Relaxed structures: Hf2ZrNbN4

Biaxial strain was applied to Hf2ZrNbN4 in the (001) plane. Positive strain is tensile. Indices refer to the conventional cell of the ordered crystal (P2/m). On the hexagonal axes of the simpler crystal in which Zr and Nb aren't told apart, (001) is of the type {0001}. The atoms and the rest of the lattice relaxed, so that the only stress is the imposed one.

Hf2ZrNbN4 (P2/m), -2.4% biaxial strain in the (001) plane, relaxed in PBE (VASP):
{"group": "P2/m", "cell": {"a": 5.397, "b": 3.115, "c": 5.657, "beta": 108.62}, "sites": [["Hf", "1f", 0, 0.5, 0.5], ["Hf", "1g", 0.5, 0, 0.5], ["N", "2m", 0.2474, 0, 0.7402], ["N", "2n", 0.2535, 0.5, 0.2614], ["Nb", "1e", 0.5, 0.5, 0], ["Zr", "1a", 0, 0, 0]]}

Hf2ZrNbN4 (P2/m), -1.2% biaxial strain in the (001) plane, relaxed in PBE (VASP):
{"group": "P2/m", "cell": {"a": 5.463, "b": 3.153, "c": 5.612, "beta": 109.03}, "sites": [["Hf", "1f", 0, 0.5, 0.5], ["Hf", "1g", 0.5, 0, 0.5], ["N", "2m", 0.2472, 0, 0.7401], ["N", "2n", 0.2532, 0.5, 0.2615], ["Nb", "1e", 0.5, 0.5, 0], ["Zr", "1a", 0, 0, 0]]}

Hf2ZrNbN4 (P2/m), +1.2% biaxial strain in the (001) plane, relaxed in PBE (VASP):
{"group": "P2/m", "cell": {"a": 5.52, "b": 3.23, "c": 5.596, "beta": 109.85}, "sites": [["Hf", "1e", 0.5, 0.5, 0], ["Hf", "1g", 0.5, 0, 0.5], ["N", "2m", 0.2596, 0, 0.7531], ["N", "2n", 0.261, 0.5, 0.2526], ["Nb", "1f", 0, 0.5, 0.5], ["Zr", "1a", 0, 0, 0]]}

Hf2ZrNbN4 (P2/m), +2.4% biaxial strain in the (001) plane, relaxed in PBE (VASP):
{"group": "P2/m", "cell": {"a": 5.475, "b": 3.268, "c": 5.662, "beta": 110.25}, "sites": [["Hf", "1e", 0.5, 0.5, 0], ["Hf", "1g", 0.5, 0, 0.5], ["N", "2m", 0.2593, 0, 0.7532], ["N", "2n", 0.2605, 0.5, 0.2522], ["Nb", "1f", 0, 0.5, 0.5], ["Zr", "1a", 0, 0, 0]]}

Hf2ZrNbN4 (P2/m), +2.4% biaxial strain in the (001) plane, other dimensions held, relaxed in PBE (VASP):
{"group": "P2/m", "cell": {"a": 5.581, "b": 3.268, "c": 5.662, "beta": 109.87}, "sites": [["Hf", "1e", 0.5, 0.5, 0], ["Hf", "1g", 0.5, 0, 0.5], ["N", "2m", 0.261, 0, 0.754], ["N", "2n", 0.2622, 0.5, 0.2524], ["Nb", "1f", 0, 0.5, 0.5], ["Zr", "1a", 0, 0, 0]]}
